Relaxed structures: MgSn3O4

In MgSn3O4, a fraction x of the Sn atoms was replaced by Ge. Every composition used one cell of 8 atoms with 3 of these sites, and the atoms and the lattice relaxed.

MgSn3O4 (Amm2), relaxed in rVV10:
{"group": "Amm2", "cell": {"a": 3.918, "b": 7.692, "c": 9.811}, "sites": [["Mg", "2a", 0, 0, 0.2023], ["O", "2b", 0.5, 0, 0.256], ["O", "2b", 0.5, 0, 0.726], ["O", "4d", 0, 0.2436, 0.7423], ["Sn", "2a", 0, 0, 0.6151], ["Sn", "4e", 0.5, 0.2385, 0.858]]}

MgGe3O4 (Amm2), unstable to distortion according to a learned potential, relaxed in rVV10:
{"group": "Amm2", "cell": {"a": 4.052, "b": 6.811, "c": 8.82}, "sites": [["Ge", "2a", 0, 0, 0.6212], ["Ge", "4e", 0.5, 0.2339, 0.855], ["Mg", "2a", 0, 0, 0.1964], ["O", "2b", 0.5, 0, 0.238], ["O", "2b", 0.5, 0, 0.71], ["O", "4d", 0, 0.224, 0.7622]]}
